Relaxed structures: BeCd2ZnS4

Films of BeCd2ZnS4 with (11-20) faces were cut to different thicknesses. Each has the bulk's composition, and bare surfaces. Indices refer to the conventional cell of the ordered crystal (R3m). The in-plane lattice was held at the bulk's, and all atoms relaxed.

BeCd2ZnS4 (R3m), relaxed in HSE06 (VASP):
{"group": "R3m", "cell": {"a": 3.879, "c": 38.944}, "sites": [["Be", "3a", 0, 0, 0.4981], ["Cd", "3a", 0, 0, 0.0046], ["Cd", "3a", 0, 0, 0.2453], ["S", "3a", 0, 0, 0.0691], ["S", "3a", 0, 0, 0.3096], ["S", "3a", 0, 0, 0.551], ["S", "3a", 0, 0, 0.8161], ["Zn", "3a", 0, 0, 0.7562]]}

The (11-20) surface of BeCd2ZnS4 (R3m), 3.8 Å film, relaxed in HSE06 (VASP):
16
Lattice="13.1736 -0.005 0 -1.1403 6.6231 0 0 0 14.9213" pbc="T T F"
S 0.786 1.484 6.132
S 3.5 6.154 6.246
S 10.106 3.311 6.401
Cd 3.127 1.349 6.944
S 6.517 4.705 6.904
Cd 12.485 3.214 7.114
Be 5.309 6.341 7.115
Zn 8.742 4.88 7.329
Zn 9.312 1.568 7.592
Be 5.879 3.029 7.806
Cd 11.915 6.526 7.807
S 7.087 1.394 8.018
Cd 2.557 4.661 7.978
S 10.676 -0.001 8.52
S 4.07 2.843 8.675
S 0.216 4.795 8.789

The (11-20) surface of BeCd2ZnS4 (R3m), 3.8 Å film, relaxed in PBEsol (VASP):
16
Lattice="13.0746 0.0001 0 -1.1292 6.5587 0 0 0 14.9213" pbc="T T F"
S 0.785 1.485 6.122
S 3.472 6.121 6.224
S 10.03 3.26 6.401
S 6.48 4.654 6.853
Cd 3.092 1.344 6.993
Be 5.276 6.283 7.12
Cd 12.388 3.185 7.15
Zn 8.68 4.824 7.317
Zn 9.245 1.544 7.604
Be 5.841 3.003 7.801
Cd 11.823 6.465 7.771
Cd 2.527 4.623 7.929
S 7.045 1.374 8.069
S 9.466 6.539 8.52
S 4.037 2.841 8.697
S 0.22 4.764 8.8

The (11-20) surface of BeCd2ZnS4 (R3m), 3.8 Å film, relaxed in r2SCAN (VASP):
16
Lattice="13.1835 0.0029 0 -1.1372 6.605 0 0 0 14.9213" pbc="T T F"
S 0.794 1.507 6.12
S 3.51 6.141 6.232
S 10.11 3.304 6.424
S 6.535 4.685 6.893
Cd 3.124 1.339 6.967
Cd 12.491 3.22 7.146
Be 5.321 6.319 7.11
Zn 8.743 4.871 7.319
Zn 9.312 1.569 7.602
Be 5.89 3.016 7.811
Cd 11.922 6.522 7.775
S 7.103 1.382 8.029
Cd 2.555 4.641 7.954
S 10.679 0.002 8.498
S 4.078 2.839 8.69
S 0.225 4.81 8.801

The (11-20) surface of BeCd2ZnS4 (R3m), 5.8 Å film, relaxed in HSE06 (VASP):
24
Lattice="13.1736 -0.005 0 -1.1403 6.6231 0 0 0 16.8426" pbc="T T F"
S 0.708 1.25 6.162
S 3.562 6.243 6.246
S 9.931 2.935 6.422
Cd 3.129 1.486 6.594
Cd 12.378 3.137 6.667
S 6.462 4.652 6.678
Zn 8.716 4.774 6.94
Be 5.408 6.399 7.038
Cd 0.093 0.215 8.421
S 7.072 1.256 8.421
Zn 9.412 1.747 8.421
S 3.994 2.985 8.421
Be 5.996 3.558 8.421
S 0.226 4.655 8.421
Cd 2.744 5.165 8.421
S 9.557 6.364 8.421
Be 5.408 6.399 9.805
Zn 8.716 4.774 9.902
Cd 3.129 1.486 10.249
Cd 12.378 3.137 10.176
S 6.462 4.652 10.164
S 9.931 2.935 10.42
S 3.562 6.243 10.596
S 0.708 1.25 10.681

The (11-20) surface of BeCd2ZnS4 (R3m), 5.8 Å film, relaxed in PBEsol (VASP):
24
Lattice="13.0746 0.0001 0 -1.1292 6.5587 0 0 0 16.8426" pbc="T T F"
S 0.68 1.223 6.155
S 3.536 6.176 6.237
S 9.856 2.919 6.429
Cd 3.072 1.44 6.648
Cd 12.285 3.108 6.729
S 6.423 4.598 6.682
Zn 8.65 4.733 6.987
Be 5.373 6.343 7.052
Cd 0.082 0.239 8.421
S 7.027 1.293 8.421
Zn 9.353 1.772 8.421
S 3.966 2.954 8.421
Be 5.998 3.448 8.421
S 0.251 4.643 8.421
Cd 2.756 5.137 8.421
S 9.482 6.337 8.421
Be 5.373 6.343 9.79
Zn 8.65 4.733 9.856
Cd 12.285 3.108 10.114
Cd 3.072 1.44 10.194
S 6.423 4.598 10.161
S 9.856 2.919 10.413
S 3.536 6.176 10.605
S 0.68 1.223 10.688

The (11-20) surface of BeCd2ZnS4 (R3m), 5.8 Å film, relaxed in r2SCAN (VASP):
24
Lattice="13.1835 0.0029 0 -1.1372 6.605 0 0 0 16.8426" pbc="T T F"
S 0.699 1.238 6.15
S 3.571 6.228 6.236
S 9.928 2.94 6.432
Cd 3.116 1.475 6.612
Cd 12.376 3.125 6.692
S 6.49 4.639 6.673
Zn 8.727 4.772 6.966
Be 5.423 6.384 7.026
Cd 0.092 0.226 8.421
S 7.09 1.262 8.421
Zn 9.417 1.762 8.421
S 4.001 2.984 8.421
Be 6.022 3.526 8.421
S 0.238 4.649 8.421
Cd 2.753 5.17 8.421
S 9.563 6.369 8.421
Be 5.423 6.384 9.816
Zn 8.727 4.772 9.877
Cd 3.116 1.475 10.23
Cd 12.376 3.125 10.15
S 6.49 4.639 10.17
S 9.928 2.94 10.41
S 3.571 6.228 10.606
S 0.699 1.238 10.692

The (11-20) surface of BeCd2ZnS4 (R3m), 7.7 Å film, relaxed in HSE06 (VASP):
32
Lattice="13.1736 -0.005 0 -1.1403 6.6231 0 0 0 18.7639" pbc="T T F"
S 0.727 1.27 6.039
S 3.624 6.284 6.154
S 9.895 2.935 6.378
Cd 3.131 1.452 6.635
Cd 12.339 3.072 6.691
S 6.455 4.641 6.833
Zn 8.703 4.725 7.105
Be 5.388 6.39 7.138
Cd 2.677 5.054 8.13
Cd 0.02 0.142 8.18
Zn 9.398 1.709 8.296
S 0.183 4.618 8.379
S 7.061 1.266 8.474
S 3.978 2.934 8.465
Be 6.006 3.43 8.472
S 9.523 6.337 8.509
Be 6.577 0.119 10.292
S 10.093 3.026 10.255
S 6.491 4.577 10.29
S 3.408 6.245 10.299
S 0.753 1.306 10.385
Zn 8.828 5.02 10.467
Cd 3.247 1.742 10.633
Cd -0.55 3.454 10.584
Be 5.958 3.079 11.626
Zn 9.273 1.413 11.659
S 7.025 1.329 11.931
Cd 2.561 4.764 12.129
Cd 11.769 6.384 12.073
S 9.325 6.246 12.385
S 4.194 2.973 12.61
S 0.157 4.581 12.725

The (11-20) surface of BeCd2ZnS4 (R3m), 7.7 Å film, relaxed in PBEsol (VASP):
32
Lattice="13.0746 0.0001 0 -1.1292 6.5587 0 0 0 18.7639" pbc="T T F"
S 0.709 1.25 6.04
S 3.593 6.222 6.153
S 9.818 2.909 6.403
Cd 3.078 1.411 6.704
Cd 12.241 3.029 6.772
S 6.417 4.591 6.833
Zn 8.641 4.678 7.153
Be 5.349 6.333 7.157
Cd 2.664 5.019 8.132
Cd 0.012 0.153 8.181
Zn 9.332 1.718 8.319
S 0.192 4.588 8.405
S 7.018 1.278 8.485
S 3.952 2.91 8.479
Be 5.992 3.366 8.473
S 9.451 6.296 8.522
S 10.015 3.017 10.242
Be 6.557 0.087 10.291
S 6.454 4.558 10.279
S 3.387 6.19 10.285
S 0.757 1.309 10.359
Zn 8.767 4.997 10.445
Cd 3.229 1.739 10.632
Cd -0.552 3.433 10.583
Zn 9.206 1.398 11.611
Be 5.914 3.054 11.606
S 6.982 1.311 11.93
Cd 11.676 6.308 11.992
Cd 2.513 4.69 12.06
S 9.254 6.188 12.361
S 4.158 2.942 12.611
S 0.145 4.529 12.724

The (11-20) surface of BeCd2ZnS4 (R3m), 7.7 Å film, relaxed in r2SCAN (VASP):
32
Lattice="13.1835 0.0029 0 -1.1372 6.605 0 0 0 18.7639" pbc="T T F"
S 0.722 1.259 6.028
S 3.634 6.268 6.143
S 9.894 2.947 6.397
Cd 3.118 1.432 6.659
Cd 12.339 3.056 6.722
S 6.485 4.629 6.828
Zn 8.716 4.727 7.141
Be 5.405 6.375 7.125
Cd 2.682 5.043 8.12
Cd 0.011 0.145 8.176
Zn 9.398 1.728 8.303
S 0.19 4.608 8.388
S 7.08 1.268 8.468
S 3.986 2.925 8.471
Be 6.025 3.408 8.463
S 9.525 6.346 8.518
S 10.093 3.044 10.246
Be 6.594 0.106 10.3
S 6.512 4.571 10.296
S 3.418 6.227 10.293
S 0.759 1.306 10.376
Zn 8.829 5.031 10.461
Cd 3.25 1.741 10.644
Cd -0.558 3.448 10.588
Zn 9.284 1.424 11.623
Be 5.974 3.072 11.639
S 7.054 1.327 11.935
Cd 11.77 6.358 12.042
Cd 2.549 4.735 12.104
S 9.325 6.249 12.367
S 4.203 2.966 12.621
S 0.153 4.562 12.736

The (11-20) surface of BeCd2ZnS4 (R3m), 9.6 Å film, relaxed in HSE06 (VASP):
40
Lattice="13.1736 -0.005 0 -1.1403 6.6231 0 0 0 20.6851" pbc="T T F"
S 0.714 1.217 5.979
S 3.665 6.29 6.171
S 9.869 2.872 6.422
Cd 3.121 1.432 6.528
Cd 12.323 3.022 6.593
S 6.454 4.644 6.881
Zn 8.701 4.695 7.076
Be 5.401 6.401 7.203
Cd 0.007 0.12 8.155
S 0.195 4.608 8.233
Cd 2.703 5.076 8.163
S 3.988 2.938 8.333
Zn 9.385 1.702 8.402
Be 6.01 3.433 8.532
S 9.517 6.323 8.458
S 7.056 1.26 8.58
Be 6.598 0.072 10.343
S 0.675 1.274 10.343
Cd 3.158 1.701 10.343
S 10.015 2.972 10.343
Cd 12.541 3.444 10.343
S 6.477 4.55 10.343
Zn 8.831 5.033 10.343
S 3.418 6.221 10.343
S 7.056 1.26 12.105
Be 6.01 3.433 12.153
S 9.517 6.323 12.228
Zn 9.385 1.702 12.283
S 3.988 2.938 12.352
Cd 0.007 0.12 12.53
S 0.195 4.608 12.452
Cd 2.703 5.076 12.522
Be 5.401 6.401 13.482
Zn 8.701 4.695 13.609
S 6.454 4.644 13.804
Cd 12.323 3.022 14.092
Cd 3.121 1.432 14.157
S 9.869 2.872 14.264
S 3.665 6.29 14.514
S 0.714 1.217 14.707

The (11-20) surface of BeCd2ZnS4 (R3m), 9.6 Å film, relaxed in PBEsol (VASP):
40
Lattice="13.0746 0.0001 0 -1.1292 6.5587 0 0 0 20.6851" pbc="T T F"
S 0.691 1.189 5.992
S 3.635 6.223 6.176
S 9.79 2.849 6.456
Cd 3.066 1.387 6.602
Cd 12.226 2.977 6.682
S 6.413 4.591 6.886
Zn 8.635 4.649 7.142
Be 5.361 6.342 7.228
Cd -0.005 0.13 8.17
Cd 2.697 5.04 8.177
S 3.963 2.91 8.35
S 0.21 4.581 8.259
Zn 9.321 1.709 8.426
Be 5.996 3.37 8.541
S 9.442 6.282 8.486
S 7.014 1.275 8.593
Be 6.573 0.06 10.343
S 0.66 1.266 10.343
Cd 3.119 1.688 10.343
S 9.942 2.96 10.343
Cd 12.447 3.433 10.343
S 6.441 4.52 10.343
Zn 8.766 4.996 10.343
S 3.4 6.167 10.343
S 7.014 1.275 12.092
Be 5.996 3.37 12.144
S 9.442 6.282 12.199
Zn 9.321 1.709 12.259
S 3.963 2.91 12.335
S 0.21 4.581 12.426
Cd -0.005 0.13 12.516
Cd 2.697 5.04 12.508
Zn 8.635 4.649 13.543
Be 5.361 6.342 13.457
S 6.413 4.591 13.799
Cd 12.226 2.977 14.003
Cd 3.066 1.387 14.083
S 9.79 2.849 14.229
S 3.635 6.223 14.509
S 0.691 1.189 14.693

The (11-20) surface of BeCd2ZnS4 (R3m), 9.6 Å film, relaxed in r2SCAN (VASP):
40
Lattice="13.1835 0.0029 0 -1.1372 6.605 0 0 0 20.6851" pbc="T T F"
S 0.708 1.207 5.968
S 3.676 6.276 6.16
S 9.87 2.872 6.447
Cd 3.109 1.418 6.547
Cd 12.325 3.008 6.623
S 6.485 4.632 6.869
Zn 8.714 4.682 7.118
Be 5.42 6.386 7.187
Cd -0.003 0.127 8.153
S 0.204 4.602 8.239
Cd 2.707 5.074 8.159
S 3.997 2.935 8.334
Zn 9.389 1.705 8.415
Be 6.03 3.419 8.523
S 9.522 6.318 8.472
S 7.075 1.263 8.573
Be 6.61 0.074 10.343
S 0.668 1.276 10.343
Cd 3.148 1.703 10.343
S 10.011 2.974 10.343
Cd 12.535 3.453 10.343
S 6.5 4.544 10.343
Zn 8.835 5.029 10.343
S 3.426 6.209 10.343
S 7.075 1.263 12.112
Be 6.03 3.419 12.162
S 9.522 6.318 12.213
Zn 9.389 1.705 12.27
S 3.997 2.935 12.351
S 0.204 4.602 12.447
Cd -0.003 0.127 12.533
Cd 2.707 5.074 12.526
Be 5.42 6.386 13.498
Zn 8.714 4.682 13.567
S 6.485 4.632 13.816
Cd 3.109 1.418 14.138
Cd 12.325 3.008 14.062
S 9.87 2.872 14.238
S 3.676 6.276 14.525
S 0.708 1.207 14.717
